Relaxed structures: GaAlN2

Biaxial strain was applied to GaAlN2 in the (0001) plane. Positive strain is tensile. The atoms and the rest of the lattice relaxed, so that the only stress is the imposed one.

GaAlN2 (P3m1), -2% biaxial strain in the (0001) plane, relaxed in PBE (VASP):
{"group": "P3m1", "cell": {"a": 3.109, "c": 15.564}, "sites": [["Al", "1a", 0, 0, 0.8365], ["Al", "1c", "2/3", "1/3", 0.332], ["Al", "1c", "2/3", "1/3", 0.9984], ["Ga", "1a", 0, 0, 0.1645], ["Ga", "1a", 0, 0, 0.498], ["Ga", "1c", "2/3", "1/3", 0.6692], ["N", "1a", 0, 0, 0.0375], ["N", "1a", 0, 0, 0.3709], ["N", "1a", 0, 0, 0.7144], ["N", "1c", "2/3", "1/3", 0.2099], ["N", "1c", "2/3", "1/3", 0.5427], ["N", "1c", "2/3", "1/3", 0.8761]]}

GaAlN2 (P3m1), -1% biaxial strain in the (0001) plane, relaxed in PBE (VASP):
{"group": "P3m1", "cell": {"a": 3.14, "c": 15.492}, "sites": [["Al", "1a", 0, 0, 0.8369], ["Al", "1c", "2/3", "1/3", 0.3324], ["Al", "1c", "2/3", "1/3", 0.9988], ["Ga", "1a", 0, 0, 0.1649], ["Ga", "1a", 0, 0, 0.4985], ["Ga", "1c", "2/3", "1/3", 0.6697], ["N", "1a", 0, 0, 0.0371], ["N", "1a", 0, 0, 0.3705], ["N", "1a", 0, 0, 0.7139], ["N", "1c", "2/3", "1/3", 0.2094], ["N", "1c", "2/3", "1/3", 0.5423], ["N", "1c", "2/3", "1/3", 0.8757]]}

GaAlN2 (P3m1), +1% biaxial strain in the (0001) plane, relaxed in PBE (VASP):
{"group": "P3m1", "cell": {"a": 3.204, "c": 15.344}, "sites": [["Al", "1a", 0, 0, 0.8377], ["Al", "1c", "2/3", "1/3", 0.3331], ["Al", "1c", "2/3", "1/3", 0.9994], ["Ga", "1a", 0, 0, 0.1658], ["Ga", "1a", 0, 0, 0.4994], ["Ga", "1c", "2/3", "1/3", 0.6706], ["N", "1a", 0, 0, 0.0362], ["N", "1a", 0, 0, 0.3697], ["N", "1a", 0, 0, 0.7132], ["N", "1c", "2/3", "1/3", 0.2085], ["N", "1c", "2/3", "1/3", 0.5414], ["N", "1c", "2/3", "1/3", 0.875]]}

GaAlN2 (P3m1), +2% biaxial strain in the (0001) plane, relaxed in PBE (VASP):
{"group": "P3m1", "cell": {"a": 3.236, "c": 15.269}, "sites": [["Al", "1a", 0, 0, 0.8381], ["Al", "1c", "2/3", "1/3", 0.3334], ["Al", "1c", "2/3", "1/3", 0.9998], ["Ga", "1a", 0, 0, 0.1662], ["Ga", "1a", 0, 0, 0.4998], ["Ga", "1c", "2/3", "1/3", 0.6711], ["N", "1a", 0, 0, 0.0358], ["N", "1a", 0, 0, 0.3693], ["N", "1a", 0, 0, 0.7128], ["N", "1c", "2/3", "1/3", 0.2081], ["N", "1c", "2/3", "1/3", 0.541], ["N", "1c", "2/3", "1/3", 0.8747]]}

GaAlN2 (P3m1), +2% biaxial strain in the (0001) plane, other dimensions held, relaxed in PBE (VASP):
{"group": "P3m1", "cell": {"a": 3.236, "c": 15.418}, "sites": [["Al", "1a", 0, 0, 0.8377], ["Al", "1c", "2/3", "1/3", 0.3331], ["Al", "1c", "2/3", "1/3", 0.9995], ["Ga", "1a", 0, 0, 0.1659], ["Ga", "1a", 0, 0, 0.4995], ["Ga", "1c", "2/3", "1/3", 0.6708], ["N", "1a", 0, 0, 0.0361], ["N", "1a", 0, 0, 0.3696], ["N", "1a", 0, 0, 0.7131], ["N", "1c", "2/3", "1/3", 0.2084], ["N", "1c", "2/3", "1/3", 0.5413], ["N", "1c", "2/3", "1/3", 0.875]]}
